Computed properties of NiRh2Ga3 (P4/mmm)

This crystal was modelled from IrRh2Ga3 (P4/mmm) by replacing Ir by Ni.

We optimised the atoms and lattice with plane-wave r2SCAN in our DFT code, keeping the symmetry. For comparison we relaxed it with the hybrid HSE06 (our DFT code).

Computing times, on virtual CPUs of a shared AMD EPYC server
Method | k-points | One run
r2SCAN (our DFT code) | 12×12×4 | 36 s on 1 CPU
MS1 (VASP) | 12×12×4 | not given
rSCAN (VASP) | 12×12×4 | not given
HSE06 (our DFT code) | 10×10×3 | 37 s on 4 CPUs
One run is the wall time to compute the 6-atom cell from scratch, at fixed geometry with those k-points, plus any analysis of its bands, orbitals and charges, which differs between methods.

The properties listed below are for a state with no moment on Ni. The plasma energy is the unscreened one, from the bands' slopes on the Fermi surface, which was sampled on a fine grid of its own, and not on the k-mesh. It is not the plasmon's energy, which is shifted by transitions between bands. Among metals that have been measured, Drude fits to optical data mostly come within 10% of such values for simple and noble metals. They are up to about 40% lower for transition metals and their compounds, and lower still for strongly correlated ones. The mean over directions is a root mean square. The resistivity is only the part that phonons cause in a perfect, ordered crystal, by the Boltzmann equation with harmonic phonons and no thermal expansion. In tests, half of 74 compounds measured 1.1 to 2 times r2SCAN's value, or 1.2 to 2.1 times PBEsol's, in part from their defects. A quarter measured more, carbides often several times as much, and a few about a third less than was computed. The mean over directions is the inverse of the mean conductivity, and is near a polycrystal's value. HSE06 tends to make a metal's bands too wide and its moments too large, so a GGA is often nearer to measurement.

Property | Method and value
Formation energy (eV/atom) | r2SCAN gives −0.589, HSE06 gives −0.748
Volume per atom (Å³) | r2SCAN gives 13.02, HSE06 gives 13.00
Resistivity from phonons at 300 K (mean over directions), in μΩ cm | r2SCAN gives 24.4
Drude plasma energy (mean over directions), in eV | r2SCAN gives 4.92

It has no band gap in r2SCAN, and the states at the Fermi level are mainly Rh d and Ni d. It has none in HSE06 either. Local-orbital BLYP in the program SIESTA disagrees on the volume per atom, giving 14.48 Å³.

At 0 K, r2SCAN finds no imaginary vibration in a supercell of 192 atoms.

Tetragonal, P4/mmm (No. 123), with a = 2.996 Å, c = 8.705 Å
Ga 1d (1/2, 1/2, 1/2), 2h (1/2, 1/2, 0.154)
Rh 2g (0, 0, 0.327)
Ni 1a (0, 0, 0)